Crystal record: AgMoP2S6 (P2/c)

AgMoP2S6 was modelled from AgCrP2S6 (P2/c) by replacing Cr by Mo.

How was it computed?
Structure relaxed by r2SCAN+rVV10 in the program VASP. Relaxed separately: rev-vdW-DF2 (VASP).

Computing times, on virtual CPUs of a shared Intel Xeon server
Method | k-points | One run
r2SCAN+rVV10 (VASP) | 5×3×6 | not given
rev-vdW-DF2 (VASP) | 5×3×6 | not given
rSCAN (VASP) | 5×3×6 | not given
TASK (VASP) | 5×3×6 | not given
HSE06 (VASP) | 3×2×3 | not given
HSE03 (VASP) | 3×2×3 | not given
PBEsol+DMFT (w2dynamics) | 6×6×4 | 22 min on 8 CPUs
One run is the wall time to compute the 20-atom cell from scratch, at fixed geometry with those k-points, plus any analysis of its bands, orbitals and charges, which differs between methods. DMFT's k-points and times are for primitive cells, which can have fewer atoms, and one run covers its bands and all the iterations of its loop.

The formation energy's elemental references include orthorhombic P and the S8 molecule. The density of states is a broadened average over interpolated bands, and can be 20% or more from the value at the Fermi level itself. A review of the runs doubts the band gap from rev-vdW-DF2 (VASP), r2SCAN+rVV10 (VASP), rSCAN (VASP), TASK (VASP), HSE06 (VASP) and HSE03 (VASP), as a missing or small moment may come from starting with too little spin, or none.

Where are the atoms?
data_AgMoP2S6
_symmetry_space_group_name_H-M 'P2/c'
_symmetry_Int_Tables_number 13
_cell_length_a 6.643
_cell_length_b 10.971
_cell_length_c 5.658
_cell_angle_alpha 90
_cell_angle_beta 104.86
_cell_angle_gamma 90
loop_
_atom_site_label
_atom_site_fract_x
_atom_site_fract_y
_atom_site_fract_z
P1 0.1723 0.2481 0.7921
S1 0.2414 0.5846 0.4885
S2 0.239 0.2742 0.4701
S3 0.7142 0.1011 0.5242
Mo1 0 0.4411 0.25
Ag1 0 0.0658 0.25

What does the calculation predict?
Method | Formation energy (eV/atom) | Volume per atom (Å³) | Density of states within 0.4 eV of E_F (states/eV per atom)
r2SCAN+rVV10 | −0.462 | 19.93 | 0.18
rev-vdW-DF2 | −0.410 | 19.82 | 0.20

It has no band gap in r2SCAN+rVV10, and the states at the Fermi level are mainly Mo d. Dynamical mean-field theory (PBEsol+DMFT in w2dynamics; U = 3.2 eV and J = 0.53 eV on Mo d; a static U of 2 eV on P p and 3 eV on S p) describes the paramagnet at 600 K. Such results depend on U and J, and some true Mott insulators stay metals. The paramagnet is a metal whose quasiparticles are damped, so its mass enhancement is rough. It has a mass enhancement of 1.7 and no large unscreened d moment.